Relaxed structures from a DFT study of C on O's site in Pb2ZrTiO6 (R3m)

They can include metastable forms and reference structures, such as a clean host or a free molecule. Learned potentials proposed many of the starting structures, and made any amorphous part.

A periodic cell (CO35Pb12Ti6Zr6, charge +6), relaxed in DD-RSH-CAM:
60
Lattice="5.7339 -6.621 -4.7477 -2.867 8.2762 -4.7477 5.7339 6.621 4.7477" pbc="T T T"
O 4.171 2.385 -7.572
Ti 2.873 1.7 -6.2
O 2.007 6.172 -5.719
O 4.151 6.011 -5.434
O 7.162 5.834 -5.277
O 4.149 0.808 -5.167
O 2.692 3.289 -5.25
O 5.578 -1.705 -5.146
Pb 5.99 3.317 -4.917
Pb 8.568 8.185 -4.744
Zr 5.709 0.147 -4.135
Zr 8.681 4.941 -3.855
Zr 2.85 4.902 -3.814
Pb 5.393 -3.717 -3.112
O 3.086 -3.087 -2.886
O 1.236 4.199 -2.864
O 6.994 4.156 -2.852
O 7.183 9.105 -2.912
O 1.35 9.162 -2.852
O 5.608 1.726 -2.809
O 2.666 6.736 -2.812
O 8.441 6.694 -2.846
O 4.123 9.199 -2.751
O 4.232 4.127 -2.749
Pb 0.185 6.897 -2.688
Pb 8.965 1.66 -2.607
Pb 5.964 6.552 -2.523
Pb 2.848 11.329 -2.477
O 6.287 -1.078 -2.375
Pb 2.888 1.732 -2.401
Ti 2.626 -1.672 -1.602
Ti 8.886 -1.619 -1.576
Ti 5.787 3.295 -1.62
Ti 0.029 3.438 -1.57
Ti 2.96 8.215 -1.55
C 6.052 -1.796 -1.368
O 3.043 -0.1 -0.65
O 8.608 -0.011 -0.594
O 1.357 2.492 -0.59
O 5.608 5.003 -0.572
O 7.041 7.541 -0.598
O 4.23 2.544 -0.509
O 9.995 2.515 -0.503
O 7.088 2.611 -0.488
O 1.325 7.539 -0.54
O 4.195 7.486 -0.503
O 2.684 9.944 -0.531
O 4.361 12.399 -0.503
Pb 8.675 4.684 -0.393
Pb 3.232 4.93 -0.334
Pb 5.861 9.691 -0.206
Pb 5.422 0.462 -0.064
Zr 8.475 1.53 0.728
Zr 5.841 6.586 0.836
Zr 2.702 1.853 0.916
O 5.63 8.385 1.821
O 2.827 3.534 1.936
O 7.338 5.793 1.918
O 4.157 5.851 1.867
O 4.225 10.667 2.075

A periodic cell (CO35Pb12Ti6Zr6, charge +5, net moment 1 μB), relaxed in DD-RSH-CAM:
60
Lattice="5.7339 -6.621 -4.7477 -2.867 8.2762 -4.7477 5.7339 6.621 4.7477" pbc="T T T"
O 4.178 2.486 -7.569
Pb 2.551 4.763 -7.099
Ti 2.888 1.643 -6.244
O 4.233 5.82 -5.436
O 4.239 0.728 -5.256
O 7.056 5.722 -5.252
O 2.755 3.196 -5.18
O 1.236 5.81 -5.135
Pb 0.155 3.499 -4.956
Pb 5.894 3.422 -4.775
Pb -2.724 8.251 -4.731
O 6.47 -1.793 -4.47
C 6.981 -2.95 -4.074
Zr 5.589 0.113 -3.998
Zr 2.952 4.998 -3.943
Zr 8.673 5.018 -3.84
O 4.362 4.007 -2.855
O 4.173 9.072 -2.853
O 4.201 -0.89 -2.775
O 5.814 1.632 -2.813
O 7.139 3.999 -2.844
O 1.379 4.084 -2.767
O 2.798 6.674 -2.842
O 8.51 6.745 -2.848
O 1.437 9.016 -2.765
O 7.141 9.034 -2.752
Pb 0.368 6.736 -2.662
Pb 3.02 1.932 -2.593
Pb 8.436 1.865 -2.501
Pb 5.915 6.836 -2.446
Ti -0.112 3.163 -1.756
Ti 2.897 -1.542 -1.52
Ti 2.931 8.404 -1.473
Ti 8.72 -1.631 -1.411
Ti 5.733 3.336 -1.438
O 8.448 -0.049 -0.558
O 4.298 2.462 -0.555
Pb 3.135 5.331 -0.567
O 2.704 0.038 -0.466
O 7.136 2.481 -0.531
O 10.043 2.547 -0.518
O 5.74 4.923 -0.498
O 1.492 7.386 -0.503
O 7.19 7.353 -0.523
O 4.304 7.456 -0.545
O 2.866 9.916 -0.481
O 4.22 12.469 -0.526
O 1.308 2.746 -0.296
Pb 5.926 0.034 -0.066
Pb 8.411 5.088 -0.055
Zr 2.963 1.575 0.844
Zr 8.634 1.706 0.823
Zr 5.665 6.608 0.925
O 2.353 3.655 1.445
O 4.059 5.744 1.898
O 7.165 5.679 1.906
O 8.473 3.355 1.996
O 5.78 8.333 2.012
O 4.402 10.745 2.001
Pb 6.023 3.396 2.276

A periodic cell (CO35Pb12Ti6Zr6, charge +3, net moment 1 μB), relaxed in DD-RSH-CAM:
60
Lattice="5.7339 -6.621 -4.7477 -2.867 8.2762 -4.7477 5.7339 6.621 4.7477" pbc="T T T"
O 4.106 2.45 -7.575
Ti 2.837 1.618 -6.231
O 4.015 6.148 -5.681
O 5.786 -1.602 -5.297
O 2.758 3.351 -5.325
O 4.144 0.836 -5.17
O 7.097 5.64 -5.167
O 1.236 5.851 -5.172
Pb 5.941 3.455 -4.856
Pb 8.367 8.217 -4.748
Zr 5.73 0.212 -4.219
Zr 2.83 4.946 -3.967
Zr 8.626 4.967 -3.84
O 2.98 -3.11 -2.86
O 1.7 -0.755 -2.91
O 5.778 1.76 -2.864
O 7.127 4.063 -2.85
O 4.441 4.251 -2.939
O 2.757 6.764 -2.89
O 1.444 9.181 -2.857
O 1.387 4.235 -2.84
O 8.455 6.733 -2.816
O 4.129 9.145 -2.794
O 7.18 9.142 -2.85
Pb 5.394 -3.71 -2.682
Pb 0.227 6.396 -2.708
O 5.735 -1.043 -2.475
Pb 2.655 1.591 -2.457
Pb 5.804 6.515 -2.461
Pb 2.626 11.297 -2.488
Pb 8.694 1.716 -2.405
C 6.851 -1.348 -1.973
Ti 8.887 -1.579 -1.662
Ti 5.7 3.24 -1.639
Ti -0.042 3.377 -1.47
Ti 2.965 8.23 -1.483
Ti 2.687 -1.76 -1.419
O 2.945 0.034 -0.625
O 1.471 2.572 -0.589
O 4.309 2.629 -0.608
O 7.193 2.604 -0.551
O 5.833 5.022 -0.6
O 4.325 7.512 -0.562
O 7.104 7.558 -0.574
O 8.79 0.138 -0.494
O 10.083 2.571 -0.526
O 1.473 7.49 -0.532
O 2.798 9.905 -0.537
O 4.211 12.489 -0.5
Pb 3.023 4.664 -0.254
Pb 8.335 4.775 -0.186
Pb 5.772 9.794 -0.071
Pb 5.432 0.11 0.042
Zr 8.447 1.604 0.846
Zr 5.794 6.611 0.846
Zr 2.692 1.613 0.883
O 3.014 3.396 1.772
O 4.202 5.898 1.8
O 5.845 8.404 1.871
O 4.432 10.731 1.925

A periodic cell (CO35Pb12Ti6Zr6, charge +2, net moment 2 μB), relaxed in DD-RSH-CAM:
60
Lattice="5.7339 -6.621 -4.7477 -2.867 8.2762 -4.7477 5.7339 6.621 4.7477" pbc="T T T"
O 4.187 2.484 -7.588
Pb 2.543 4.821 -7.223
Ti 2.953 1.628 -6.207
O 5.624 -1.643 -5.38
O 2.803 3.279 -5.281
O 7.166 5.693 -5.294
O 1.391 5.808 -5.311
O 4.263 0.822 -5.209
O 4.36 5.851 -5.213
Pb 2.932 -1.594 -4.769
Pb 5.724 -6.459 -4.734
Pb 5.901 3.224 -4.748
Pb 0.095 3.314 -4.728
Pb 2.862 8.286 -4.722
Zr 2.972 4.973 -3.975
Zr 5.777 -0.086 -3.941
Zr 8.637 5.015 -3.841
C 7.39 -1.703 -3.149
O 4.215 -0.876 -2.869
O 5.697 1.653 -2.855
O 1.306 4.13 -2.867
O 1.444 9.137 -2.85
O 7.182 9.057 -2.858
O 4.296 4.014 -2.818
O 7.077 4.044 -2.845
O 2.714 6.674 -2.845
O 8.524 6.721 -2.802
O 4.169 9.026 -2.839
Pb 3.169 1.739 -2.55
Pb 8.829 1.865 -2.487
Pb 0.236 6.592 -2.509
Pb 5.939 6.781 -2.405
Ti 2.864 -1.623 -1.479
Ti 0.07 3.328 -1.507
Ti 5.804 3.314 -1.482
Ti 2.884 8.365 -1.486
Ti 8.721 -1.583 -1.315
O 4.277 2.496 -0.554
O 5.664 4.947 -0.557
Pb 3.182 5.186 -0.587
O 1.399 7.455 -0.568
O 2.865 -0.001 -0.493
O 8.58 -0.003 -0.492
O 1.348 2.461 -0.542
O 7.109 2.496 -0.504
O 10.022 2.469 -0.539
O 4.215 7.388 -0.548
O 7.167 7.447 -0.536
O 2.819 9.884 -0.5
O 4.302 12.415 -0.548
Zr 2.839 1.61 0.76
Zr 8.54 1.678 0.864
Zr 5.747 6.614 0.944
O 2.358 3.835 1.718
O 8.597 3.397 1.915
O 7.224 5.671 1.91
O 5.647 8.371 1.885
O 4.297 10.617 1.886
O 4.276 5.703 1.993
Pb 5.865 3.475 2.324

A periodic cell (CO35Pb12Ti6Zr6, charge +1, net moment 1 μB), relaxed in DD-RSH-CAM:
60
Lattice="5.7339 -6.621 -4.7477 -2.867 8.2762 -4.7477 5.7339 6.621 4.7477" pbc="T T T"
O 4.221 2.471 -7.618
Ti 2.926 1.636 -6.197
O 5.645 -1.641 -5.436
O 4.325 0.818 -5.273
O 2.854 3.269 -5.302
O 7.229 5.661 -5.334
O 1.419 5.808 -5.308
O 4.37 5.832 -5.144
Pb 5.712 -6.515 -4.722
Pb 2.881 -1.604 -4.738
Pb 5.777 3.21 -4.679
Pb 0.012 3.34 -4.718
Pb 2.797 8.3 -4.729
Zr 5.804 -0.135 -3.883
Zr 2.916 4.983 -3.931
Zr 8.594 5 -3.863
C 7.466 -1.654 -3.054
O 4.262 -0.923 -2.864
O 5.861 1.609 -2.873
O 1.386 4.042 -2.875
O 4.346 3.951 -2.863
O 2.761 6.676 -2.855
O 7.206 9.046 -2.872
O 7.105 4.036 -2.849
O 8.592 6.72 -2.847
O 4.19 8.997 -2.847
O 1.453 9.136 -2.833
Pb 5.417 -3.395 -2.481
Pb 2.897 1.846 -2.468
Pb 8.624 1.823 -2.419
Pb 0.047 6.692 -2.444
Pb 5.85 6.746 -2.383
Ti 2.861 -1.591 -1.462
Ti -0.01 3.327 -1.519
Ti 5.75 3.331 -1.456
Ti 2.869 8.381 -1.512
Ti 8.611 -1.606 -1.329
O 1.399 2.454 -0.596
O 10.048 2.488 -0.551
O 5.733 4.943 -0.58
O 1.473 7.371 -0.576
O 4.262 7.371 -0.572
O 7.208 7.426 -0.565
O 4.326 12.425 -0.567
O 2.878 0.013 -0.493
O 8.567 0.046 -0.54
O 4.309 2.479 -0.546
O 7.151 2.501 -0.535
Pb 2.956 5.294 -0.494
O 2.892 9.854 -0.498
Zr 2.816 1.7 0.811
Zr 8.532 1.662 0.881
Zr 5.719 6.629 0.927
O 2.422 3.777 1.756
O 4.365 10.644 1.845
O 8.646 3.392 1.897
O 7.265 5.698 1.892
O 5.723 8.373 1.861
O 4.345 5.684 1.97
Pb 5.772 3.566 2.336

A periodic cell (CO35Pb12Ti6Zr6), relaxed in DD-RSH-CAM:
60
Lattice="5.7339 -6.621 -4.7477 -2.867 8.2762 -4.7477 5.7339 6.621 4.7477" pbc="T T T"
O 4.245 2.433 -7.607
Ti 2.9 1.66 -6.185
O 5.672 -1.671 -5.435
O 4.314 0.762 -5.29
O 7.202 5.592 -5.343
O 1.461 5.841 -5.307
O 2.868 3.2 -5.235
O 4.45 5.646 -5.152
Pb 2.851 -1.536 -4.751
Pb 5.741 -6.531 -4.705
Pb 0.015 3.33 -4.728
Pb 5.715 3.417 -4.746
Zr 5.828 -0.135 -3.867
Zr 2.896 5.029 -3.908
Zr 8.602 4.98 -3.878
C 7.387 -1.595 -3.045
O 4.217 -0.939 -2.874
O 4.372 3.925 -2.858
O 1.419 4.027 -2.877
O 7.119 3.995 -2.862
O 2.842 6.709 -2.875
O 8.639 6.678 -2.863
O 7.192 8.949 -2.859
O 4.223 9.012 -2.856
O 5.938 1.53 -2.793
O 1.468 9.166 -2.843
Pb 5.549 -3.178 -2.497
Pb 2.829 1.889 -2.506
Pb 8.445 1.787 -2.447
Pb -0.048 6.743 -2.423
Pb 5.783 6.812 -2.402
Ti 2.875 -1.564 -1.469
Ti -0.052 3.314 -1.526
Ti 5.73 3.346 -1.459
Ti 2.856 8.372 -1.531
Ti 8.617 -1.603 -1.402
O 1.406 2.436 -0.605
O 5.771 4.913 -0.552
O 1.477 7.387 -0.614
O 4.282 7.382 -0.563
O 7.209 7.383 -0.561
O 4.331 12.426 -0.565
O 2.868 0.012 -0.486
O 8.523 -0.001 -0.549
O 4.335 2.448 -0.534
O 7.166 2.475 -0.538
O 10.074 2.458 -0.53
O 2.939 9.854 -0.523
Pb 2.856 5.288 -0.376
Pb 5.665 0.146 -0.014
Zr 2.805 1.752 0.815
Zr 8.59 1.694 0.888
Zr 5.7 6.622 0.925
O 2.414 3.76 1.707
O 5.78 8.37 1.842
O 4.391 10.641 1.841
O 8.589 3.386 1.912
O 7.261 5.717 1.895
O 4.37 5.653 2.007
Pb 5.832 3.536 2.333

A periodic cell (CO35Pb12Ti6Zr6, charge -1, net moment 1 μB), relaxed in DD-RSH-CAM:
60
Lattice="5.7339 -6.621 -4.7477 -2.867 8.2762 -4.7477 5.7339 6.621 4.7477" pbc="T T T"
O 4.263 2.387 -7.588
Ti 2.812 1.739 -6.25
O 5.796 -1.66 -5.36
O 4.259 0.761 -5.409
O 1.549 5.844 -5.357
O 7.343 5.746 -5.316
O 2.931 3.211 -5.219
O 4.488 5.676 -5.174
Pb 5.594 3.397 -4.752
Pb 8.484 8.182 -4.763
Zr 5.61 0.068 -3.999
Zr 8.553 4.858 -3.864
Zr 2.847 5.043 -3.883
O 4.232 -0.932 -2.931
O 5.742 1.737 -2.915
O 1.428 4.056 -2.9
O 8.719 6.65 -2.938
O 4.344 8.968 -2.872
O 1.604 9.095 -2.888
C 7.247 -0.893 -2.77
O 4.345 4.026 -2.811
O 7.067 4.06 -2.847
O 2.938 6.706 -2.816
O 7.243 8.956 -2.847
Pb -0.298 6.593 -2.58
Pb 5.741 -2.935 -2.542
Pb 8.302 1.38 -2.538
Pb 2.77 1.875 -2.454
Pb 5.608 6.87 -2.463
Ti 2.837 -1.627 -1.5
Ti -0.065 3.304 -1.495
Ti 5.707 3.351 -1.487
Ti 2.815 8.273 -1.503
Ti 8.638 -1.673 -1.423
O 7.16 2.336 -0.59
O 4.382 2.406 -0.55
O 1.539 2.587 -0.556
O 7.212 7.385 -0.562
O 2.972 9.898 -0.565
O 8.778 -0.084 -0.464
O 2.926 -0.029 -0.531
O 10.163 2.493 -0.467
O 5.799 4.857 -0.468
O 4.319 7.421 -0.544
O 1.486 7.496 -0.545
O 4.472 12.382 -0.493
Pb 5.662 0.18 -0.042
Pb 2.693 4.977 -0.03
Pb 8.46 5.062 -0.018
Pb 5.689 10.005 -0.014
Zr 2.822 1.639 0.876
Zr 8.624 1.723 0.859
Zr 5.702 6.652 0.896
O 3.026 3.352 1.912
O 8.603 3.4 1.883
O 4.322 5.706 1.948
O 7.271 5.74 1.898
O 5.826 8.377 1.91
O 4.471 10.745 1.886
Pb 5.581 3.357 2.26
